Relaxed structures: CaBiBS4

One point defect at a time was put into CaBiBS4: S vacancy (site 1 of 3); Ca vacancy; Ca interstitial. The perfect cell has 28 atoms. Its lattice was held, and the atoms relaxed.

CaBiBS4 (P-1), relaxed in r2SCAN+D3(BJ) (our DFT code):
{"group": "P-1", "cell": {"a": 6.142, "b": 7.141, "c": 8.507, "alpha": 105.55, "beta": 90.0, "gamma": 115.47}, "sites": [["B", "2i", 0.1052, 0.2095, 0.6849], ["Bi", "2i", 0.4775, 0.9573, 0.2541], ["Ca", "2i", 0.1851, 0.372, 0.1179], ["S", "2i", 0.0122, 0.0247, 0.809], ["S", "2i", 0.1023, 0.6994, 0.3774], ["S", "2i", 0.347, 0.6941, 0.9646], ["S", "2i", 0.4039, 0.3006, 0.6229]]}

CaBiBS4 (P-1), relaxed in rVV10 (our DFT code):
{"group": "P-1", "cell": {"a": 6.206, "b": 7.196, "c": 8.441, "alpha": 104.85, "beta": 90.0, "gamma": 115.54}, "sites": [["B", "2i", 0.1068, 0.2127, 0.6807], ["Bi", "2i", 0.4795, 0.9612, 0.253], ["Ca", "2i", 0.1866, 0.3742, 0.1242], ["S", "2i", 0.0161, 0.0318, 0.8118], ["S", "2i", 0.1013, 0.6981, 0.3839], ["S", "2i", 0.3459, 0.691, 0.9597], ["S", "2i", 0.4039, 0.3018, 0.616]]}

A neutral S vacancy (site 1 of 3) in CaBiBS4 (P-1), 28-atom cell, relaxed in r2SCAN+D3(BJ) (our DFT code):
27
Lattice="-6.4468 -3.0708 0.0217 -3.9482 3.0708 -8.1097 2.4986 -6.1416 -8.1314" pbc="T T T"
S -1.962 -3.358 -14.658
B -3.413 -3.218 -13.593
S -4.101 -1.635 -13.105
S -4.238 -4.714 -13.033
S -7.409 -4.325 -11.178
S -1.397 -4.356 -10.78
B -1.811 -2.687 -10.617
Bi -3.368 -0.828 -10.117
Bi -3.214 -6.311 -10.015
Ca 0.491 -6.148 -9.076
Ca -6.561 -2.565 -9.143
S -5.925 0.105 -8.421
S -5.792 -6.422 -8.258
S -2.254 -0.474 -7.805
S -2.037 -6.095 -7.747
Ca -1.799 -3.191 -6.96
Ca -8.292 0.358 -7.048
S -4.722 -3.106 -6.924
Bi -4.826 -0.13 -6.108
Bi -4.756 -6.129 -5.951
B -6.141 -3.147 -5.76
S -6.942 -1.625 -5.247
S -0.276 -1.611 -5.04
S -3.185 -4.214 -3.409
S -3.628 -1.182 -3.144
B -4.136 -2.893 -2.728
S -5.584 -3.011 -1.567

A neutral S vacancy (site 1 of 3) in CaBiBS4 (P-1), 28-atom cell, relaxed in rVV10 (our DFT code):
27
Lattice="-6.4922 -3.1029 -0.0361 -4.0488 3.1029 -8.1158 2.4434 -6.2058 -8.0797" pbc="T T T"
Ca -5.969 -5.807 -15.13
S -2.125 -3.41 -14.648
B -3.56 -3.263 -13.536
S -4.401 -4.757 -12.955
S -4.236 -1.667 -13.034
S -7.478 -4.366 -11.237
S -1.435 -4.411 -10.828
B -1.803 -2.728 -10.631
Bi -3.463 -0.886 -10.093
Bi -3.345 -6.355 -10.01
Ca -6.733 -2.546 -9.198
Ca 0.427 -6.212 -9.087
S -6.057 0.119 -8.495
S -5.954 -6.503 -8.293
S -2.112 -6.14 -7.708
S -2.319 -0.524 -7.736
S -4.886 -3.137 -6.967
Ca -1.917 -3.246 -6.795
Bi -4.89 -0.146 -6.147
Bi -4.835 -6.163 -5.971
B -6.299 -3.172 -5.761
S -7.103 -1.638 -5.245
S -0.351 -1.613 -4.94
S -3.241 -4.243 -3.553
S -3.671 -1.195 -3.246
B -4.188 -2.916 -2.834
S -5.598 -3.059 -1.614

A neutral S vacancy (site 1 of 3) in CaBiBS4 (P-1), 28-atom cell, relaxed in vdW-DF-cx (SIESTA):
27
Lattice="-6.5037 -3.0809 -0.0488 -4.0711 3.0809 -7.9059 2.4326 -6.1617 -7.8571" pbc="T T T"
S -2.145 -3.404 -14.298
B -3.574 -3.262 -13.152
S -4.437 -4.761 -12.555
S -4.255 -1.65 -12.645
S -7.531 -4.339 -10.988
S -1.563 -4.37 -10.5
B -1.971 -2.661 -10.275
Bi -3.492 -0.772 -9.79
Bi -3.394 -6.356 -9.731
Ca -6.773 -2.499 -9.04
Ca 0.379 -6.138 -8.859
S -6.092 0.141 -8.349
S -5.991 -6.433 -8.123
S -2.115 -6.147 -7.431
S -2.295 -0.444 -7.444
S -4.903 -3.096 -6.867
Ca -8.415 0.32 -6.856
Ca -1.943 -3.215 -6.535
Bi -4.915 -0.163 -5.973
Bi -4.811 -6.142 -5.799
B -6.306 -3.163 -5.621
S -7.115 -1.626 -5.041
S -0.321 -1.63 -4.738
S -3.202 -4.193 -3.678
S -3.669 -1.146 -3.231
B -4.182 -2.901 -2.865
S -5.556 -3.132 -1.601

A neutral Ca interstitial in CaBiBS4 (P-1), 28-atom cell, relaxed in r2SCAN+D3(BJ) (our DFT code):
29
Lattice="-6.4468 -3.0708 0.0217 -3.9482 3.0708 -8.1097 2.4986 -6.1416 -8.1314" pbc="T T T"
S -1.952 -3.053 -14.979
B -3.37 -3.043 -13.826
Ca -6.274 -5.874 -13.179
S -3.862 -4.574 -13.036
S -7.461 -4.499 -11.179
S -0.628 -4.485 -11.223
B -1.595 -3.097 -10.684
Bi -3.216 -0.133 -10.452
Bi -3.349 -6.357 -10.116
S -3.114 -3.196 -9.698
Ca 0.231 -6.477 -9.287
Ca -5.888 -3.082 -8.995
S -5.611 -0.052 -8.656
Ca -8.315 -0.309 -8.635
S -5.774 -5.973 -8.457
S -2.086 0.02 -8.115
S -2.089 -6.697 -7.899
Ca -1.782 -2.761 -7.194
S -4.42 -3.148 -6.566
Bi -4.816 -5.963 -6.095
Bi -4.705 -0.114 -6.139
S -6.792 -1.501 -5.508
S -0.32 -4.627 -5.294
B -5.727 -3.057 -5.108
S -0.369 -1.551 -5.112
B -4.938 -2.943 -3.58
S -3.857 -1.37 -3.407
S -3.877 -4.483 -3.128
S -6.372 -2.795 -2.232

A neutral Ca interstitial in CaBiBS4 (P-1), 28-atom cell, relaxed in rVV10 (our DFT code):
29
Lattice="-6.4922 -3.1029 -0.0361 -4.0488 3.1029 -8.1158 2.4434 -6.2058 -8.0797" pbc="T T T"
S -2.192 -3.076 -14.936
B -3.581 -3.066 -13.729
Ca -6.432 -5.882 -13.293
S -4.02 -4.604 -12.883
S -7.578 -4.547 -11.243
S -0.657 -4.516 -11.243
B -1.642 -3.136 -10.684
Bi -3.373 -0.155 -10.458
Bi -3.468 -6.414 -10.039
S -3.149 -3.262 -9.653
Ca -5.993 -3.147 -9.086
Ca -8.419 -0.374 -8.702
S -5.721 -0.05 -8.735
S -5.913 -6.039 -8.491
S -2.154 0.013 -8.086
S -2.136 -6.868 -7.795
Ca -1.873 -2.756 -7.125
S -4.544 -3.21 -6.638
Bi -4.897 -6.018 -6.091
Bi -4.772 -0.049 -6.129
S -6.9 -1.503 -5.576
S -0.447 -4.675 -5.193
B -5.839 -3.074 -5.157
S -0.461 -1.539 -5.045
B -5.003 -2.958 -3.649
S -3.898 -1.378 -3.503
S -3.923 -4.516 -3.227
S -6.404 -2.823 -2.245
Ca -2.306 -0.363 -1.218

A neutral Ca interstitial in CaBiBS4 (P-1), 28-atom cell, relaxed in vdW-DF-cx (SIESTA):
29
Lattice="-6.5037 -3.0809 -0.0488 -4.0711 3.0809 -7.9059 2.4326 -6.1617 -7.8571" pbc="T T T"
S -2.243 -3.03 -14.525
B -3.623 -3.026 -13.287
Ca -6.427 -5.759 -13.048
S -4.033 -4.585 -12.424
S -0.672 -4.523 -11.101
S -7.653 -4.507 -11.03
B -1.674 -3.145 -10.475
Bi -3.441 -0.135 -10.164
Bi -3.534 -6.437 -9.815
S -3.165 -3.291 -9.386
Ca -6.052 -3.148 -8.976
Ca 0.076 -6.287 -8.937
Ca -8.363 -0.341 -8.555
S -5.707 0.033 -8.492
S -6.026 -6.121 -8.349
S -2.134 0.039 -7.817
S -2.193 -6.846 -7.507
Ca -1.915 -2.745 -6.901
S -4.606 -3.224 -6.561
Bi -4.944 -5.995 -5.946
Bi -4.716 0.022 -5.919
S -6.86 -1.434 -5.37
B -5.846 -3.05 -5.057
S -0.522 -4.622 -4.968
S -0.491 -1.518 -4.869
B -4.975 -2.977 -3.546
S -3.865 -1.4 -3.356
S -3.877 -4.544 -3.207
S -6.42 -2.908 -2.178
